Relaxed structures: FeAsCl

One point defect at a time was put into FeAsCl: Cl vacancy; As vacancy; Fe-on-As antisite. The perfect cell has 24 atoms. Its lattice was held, and the atoms relaxed.

FeAsCl (Pmn21), relaxed in PBEsol (GPAW):
{"group": "Pmn2_1", "cell": {"a": 3.401, "b": 5.733, "c": 4.857}, "sites": [["As", "2a", 0, 0.4132, 0.7584], ["Cl", "2a", 0, 0.1037, 0.221], ["Fe", "2a", 0, 0.7437, 0.0206]]}

A neutral Cl vacancy in FeAsCl (Pmn21), 24-atom cell, spin-polarized, relaxed in PBEsol (GPAW):
23
Lattice="0 5.7326 4.8566 0 -5.7326 4.8566 6.8026 0 4.8566" pbc="T T T"
As 1.701 -2.304 3.664
Cl 0.023 0.566 3.775
Cl 3.378 0.566 3.775
Fe 3.48 -1.462 4.725
As 0.002 -3.313 6.032
As 3.399 -3.313 6.032
As 0.025 2.367 6.08
As 3.376 2.367 6.08
Cl 5.089 -0.589 6.189
Cl 1.701 5.168 6.166
Fe 1.701 -4.243 7.181
Fe 5.128 1.457 7.174
Fe 1.701 1.54 7.306
As 5.071 -2.421 8.45
As 5.133 3.311 8.45
As 1.701 -2.41 8.519
Cl 0.016 0.559 8.562
Cl 3.386 0.559 8.562
Fe 3.417 -1.477 9.625
Fe 6.724 -1.462 9.581
Fe 6.787 4.256 9.625
Cl 5.115 -0.589 11.045
Fe 5.076 1.457 12.031

A neutral As vacancy in FeAsCl (Pmn21), 24-atom cell, spin-polarized, relaxed in PBEsol (GPAW):
23
Lattice="0 5.7326 4.8566 0 -5.7326 4.8566 6.8026 0 4.8566" pbc="T T T"
As 1.701 -2.382 3.631
Cl 0.013 0.599 3.754
Cl 3.388 0.599 3.754
Fe 3.432 -1.442 4.777
As 3.412 2.383 6.001
As 0.036 -3.333 6.084
As 3.366 -3.333 6.084
Cl 1.701 5.045 6.065
Cl 1.701 -0.595 6.189
Cl 5.045 -0.583 6.279
Fe 1.701 -4.409 7.099
Fe 1.701 1.489 7.162
Fe 5.086 1.467 7.187
As 5.136 -2.408 8.428
As 5.068 3.324 8.428
Cl 3.412 0.592 8.611
Fe 6.771 -1.442 9.634
Fe 3.569 -1.396 9.708
Fe 6.635 4.337 9.708
As 6.792 2.383 10.857
Cl 5.159 -0.583 11.135
Fe 5.118 1.467 12.044
Cl 6.792 0.592 13.468

A neutral Fe-on-As antisite in FeAsCl (Pmn21), 24-atom cell, spin-polarized, relaxed in PBEsol (GPAW):
24
Lattice="0 5.7326 4.8566 0 -5.7326 4.8566 6.8026 0 4.8566" pbc="T T T"
As 1.701 -2.384 3.629
Cl 3.406 0.576 3.791
Fe 0.034 4.244 4.737
Fe 3.41 -1.478 4.774
As 0.025 2.355 6
As 3.376 2.355 6
As 0.013 -3.333 6.117
As 3.388 -3.333 6.117
Cl 1.701 -0.609 6.246
Cl 5.118 -0.595 6.198
Cl 1.701 5.111 6.162
Fe 1.701 1.471 7.187
Fe 5.074 1.457 7.183
Fe 1.701 -4.259 7.265
Fe 1.701 -2.163 8.284
As 5.108 -2.392 8.462
As 5.096 3.34 8.462
Cl 0.013 0.584 8.629
Cl 3.388 0.584 8.629
Cl 6.798 0.576 8.648
Fe 3.368 -1.489 9.594
Fe 6.794 -1.478 9.63
Cl 5.086 -0.595 11.054
Fe 5.13 1.457 12.04
